Magnetic moments of Rb6Ni2O5 (P42/mnm)

The starting structure is that of Rb2K4Co2O5 (P42/mnm), with Co replaced by Ni, and K replaced by Rb.

Method
VASP relaxed the atoms and the lattice in PBE+U, with PBE PAW potentials (O, Ni_pv, Rb_sv), a 520 eV cutoff, Gaussian smearing of 0.05 eV, U = 6.2 eV on Ni d and 3×3×2 k-points along the computed cell's own vectors. r2SCAN was run once at that geometry, with no U, from the same starting spins. The spins are collinear and spin–orbit coupling is left out, so no moment has an orbital part. An atom's moment is the part within a sphere round it, so the atoms' moments needn't add up to the cell's. In a test, such moments on V to Ni lay typically 0.2 to 0.4 μB from measured ordered moments. In a test, a search of spin orders like the one below ended with antiparallel spins for three in four known antiferromagnets, and with parallel ones for seven in eight ferromagnets.

Computing times, on virtual CPUs of a shared server
Method | k-points | Work | Runs | Total CPU time
PBE+U (VASP) | 3×3×2 | 1 cell of 26 atoms, relaxed | 8 | 4.6 h
r2SCAN (VASP) | 3×3×2 | 1 cell of 26 atoms, fixed geometry | 1 | 75 min
A total includes any relaxation, mostly from another method's geometry, and further runs for band edges, spin states, other properties or references, whose cells and meshes can differ.

The PBE+U formation energy is against the pure elements, each relaxed by the same method but with no U on Ni. It includes the fitted corrections of Wang et al. (2021) that the Materials Project uses: −0.687 eV for each O and −2.541 eV for each Ni. In a test on known compounds, such values lay typically 0.05 eV per atom from measured enthalpies, and over 0.18 in one case of ten. It doesn't show whether the crystal is stable against other compounds.

Structure
The crystal is tetragonal (P42/mnm). Its 26-atom cell in POSCAR format:
Rb6Ni2O5
1.0
6.8955 0 0
0 6.8955 0
0 0 12.3998
O Ni Rb
10 4 12
Direct
0 0 0.5
0.5 0.5 0
0.2871 0.2871 0.3699
0.7129 0.7129 0.3699
0.2871 0.2871 0.6301
0.7871 0.2129 0.8699
0.2129 0.7871 0.8699
0.2129 0.7871 0.1301
0.7129 0.7129 0.6301
0.7871 0.2129 0.1301
0.6942 0.3058 0
0.1942 0.1942 0.5
0.8058 0.8058 0.5
0.3058 0.6942 0
0 0.5 0.25
0 0.5 0.75
0.5 0.5 0.7762
0 0 0.2762
0 0 0.7238
0.5 0.5 0.2238
0.5 0 0.25
0.5 0 0.75
0.8231 0.8231 0
0.6769 0.3231 0.5
0.3231 0.6769 0.5
0.1769 0.1769 0

Spin moments in μB, in the same order of atoms:
PBE+U: 0.00 0.00 0.11 −0.11 0.11 0.11 −0.11 −0.11 −0.11 0.11 1.60 1.60 −1.60 −1.60 0.00 0.00 0.00 0.00 0.00 0.00 0.00 0.00 0.00 0.00 0.00 0.00
r2SCAN: 0.00 0.00 0.18 −0.18 0.18 0.18 −0.18 −0.18 −0.18 0.18 1.38 1.38 −1.38 −1.38 0.00 0.00 0.00 0.00 0.00 0.00 0.00 0.00 0.00 0.00 0.00 0.00

Results
Property | Method and value
Net spin moment of the 26-atom cell | PBE+U gives 0.00 μB, r2SCAN gives 0.00 μB
Formation energy | PBE+U gives −1.224 eV/atom
Volume | PBE+U gives 22.68 Å³ per atom

In PBE+U the state given has antiparallel spins that cancel, and a gap at the computed k-points. Its spins started with sizes of 3 μB on Ni. The crystal was first relaxed from a start with parallel spins, and two other patterns of signs were then tried at that geometry. The lower lay 50 meV per atom of Ni below the first state, so it was relaxed in its turn and is the one given. The first had parallel spins, with a net moment of 8.00 μB for this cell. An order that wasn't tried may lie lower. The relaxation kept the symmetry of the atoms and their starting spins. Any distortions of under 0.02 Å were then averaged out.